Relaxed structures: Hf3ZrO8

One point defect at a time was put into Hf3ZrO8: Hf vacancy (site 1 of 2); Hf vacancy (site 2 of 2); H interstitial. The perfect cell has 24 atoms. Its lattice was held, and the atoms relaxed.

A neutral Hf vacancy (site 1 of 2) in Hf3ZrO8 (Pmm2), 24-atom cell, spin-polarized, relaxed in PBEsol:
{"group": "Amm2", "cell": {"a": 7.142, "b": 7.143, "c": 10.337}, "sites": [["Hf", "2a", 0, 0, 0.5057], ["Hf", "8f", 0.2425, 0.2489, 0.7503], ["O", "4c", 0.2404, 0, 0.3563], ["O", "4c", 0.2573, 0, 0.6053], ["O", "4c", 0.2577, 0, 0.1152], ["O", "4c", 0.2717, 0, 0.85], ["O", "4d", 0, 0.2284, 0.6446], ["O", "4d", 0, 0.2395, 0.3841], ["O", "4e", 0.5, 0.2384, 0.1481], ["O", "4e", 0.5, 0.2402, 0.3963], ["Zr", "2b", 0.5, 0, 0.5015], ["Zr", "2b", 0.5, 0, 0.9924]]}

A neutral Hf vacancy (site 2 of 2) in Hf3ZrO8 (Pmm2), 24-atom cell, spin-polarized, relaxed in PBEsol:
23
Lattice="-3.5717 0 -5.1687 3.5717 0 -5.1687 0 -7.1423 0" pbc="T T T"
O 0 -7.091 -9.167
O 0 -3.641 -9.154
O 0 -0.055 -6.672
O 0 -3.51 -6.632
O -1.707 -1.754 -6.364
O 1.707 -1.754 -6.364
O -1.715 -5.369 -6.228
O 1.715 -5.369 -6.228
Hf 0 -5.354 -5.16
Hf 0 -1.799 -5.111
O 0 -7.082 -4.094
O 0 -3.639 -4.078
O -1.625 -1.787 -3.675
O 1.625 -1.787 -3.675
O -1.883 -5.363 -3.645
O 1.883 -5.363 -3.645
Zr -1.777 -3.519 -2.573
Zr 1.777 -3.519 -2.573
Hf -1.772 -0.054 -2.586
Hf 1.772 -0.054 -2.586
O 0 -6.965 -1.56
O 0 -3.732 -1.528
Hf 0 -5.363 -0.081

A neutral H interstitial in Hf3ZrO8 (Pmm2), 24-atom cell, relaxed in PBEsol:
25
Lattice="-3.5717 0 -5.1687 3.5717 0 -5.1687 0 -7.1423 0" pbc="T T T"
Hf 0 -5.217 -10.243
Hf 0 -1.657 -10.227
O 0 -7.019 -9.23
O 0 -3.464 -9.2
Zr -1.768 -3.416 -7.656
Zr 1.768 -3.416 -7.656
H 0 -1.326 -7.38
O 0.001 -0.477 -6.842
O 0 -3.916 -6.679
O -1.745 -5.73 -6.045
O 1.744 -5.73 -6.045
O -1.768 -2.104 -5.945
O 1.769 -2.106 -5.945
Hf 0 -5.153 -5.034
Hf 0 -1.692 -4.967
O 0 -7.015 -4.076
O 0 -3.432 -3.977
O -1.765 -5.203 -3.596
O 1.765 -5.204 -3.595
O -1.795 -1.637 -3.476
O 1.796 -1.637 -3.476
Hf -1.704 -6.927 -2.582
Hf 1.704 -6.927 -2.581
O 0 -0.328 -1.578
O 0 -3.9 -1.524
